Relaxed structures: InBAs2

One point defect at a time was put into InBAs2: As vacancy (3-fold site); O interstitial. The perfect cell has 36 atoms. Its lattice was held, and the atoms relaxed.

InBAs2 (P3m1), relaxed in PBEsol (Quantum ESPRESSO):
{"group": "P3m1", "cell": {"a": 3.768, "c": 6.583}, "sites": [["As", "1a", 0, 0, 0.9111], ["As", "1b", "1/3", "2/3", 0.3188], ["B", "1b", "1/3", "2/3", 0.0053], ["In", "1a", 0, 0, 0.5147]]}

A neutral As vacancy (3-fold site) in InBAs2 (P3m1), 36-atom cell, relaxed in PBEsol (Quantum ESPRESSO):
{"group": "R3m", "cell": {"a": 11.303, "c": 19.748}, "sites": [["As", "3a", 0, 0, 0.6336], ["As", "3a", 0, 0, 0.9618], ["As", "9b", 0.0844, 0.1688, 0.1031], ["As", "9b", 0.1028, 0.5514, 0.1019], ["As", "9b", 0.105, 0.5525, 0.4361], ["As", "18c", 0.0013, 0.3306, 0.6337], ["B", "9b", 0.093, 0.5465, 0.9969], ["B", "9b", 0.1084, 0.5542, 0.3309], ["B", "9b", 0.1099, 0.2199, 0.9997], ["In", "3a", 0, 0, 0.3109], ["In", "3a", 0, 0, 0.4993], ["In", "3a", 0, 0, 0.8305], ["In", "18c", 0.0083, 0.3532, 0.8337]]}

A neutral O interstitial in InBAs2 (P3m1), 36-atom cell, relaxed in PBEsol (Quantum ESPRESSO):
{"group": "R3m", "cell": {"a": 11.303, "c": 19.748}, "sites": [["As", "9b", 0.1065, 0.5533, 0.8638], ["As", "9b", 0.1073, 0.5537, 0.5237], ["As", "9b", 0.1093, 0.2187, 0.5256], ["As", "9b", 0.2152, 0.4305, 0.9979], ["As", "9b", 0.2179, 0.1089, 0.9877], ["As", "9b", 0.2203, 0.1101, 0.6651], ["B", "9b", 0.2196, 0.4391, 0.5521], ["B", "9b", 0.2219, 0.4439, 0.8937], ["B", "9b", 0.2221, 0.4443, 0.2274], ["In", "9b", 0.0999, 0.5499, 0.3927], ["In", "9b", 0.1013, 0.2026, 0.0664], ["In", "9b", 0.1082, 0.2164, 0.3934], ["O", "3a", 0, 0, 0.1085]]}
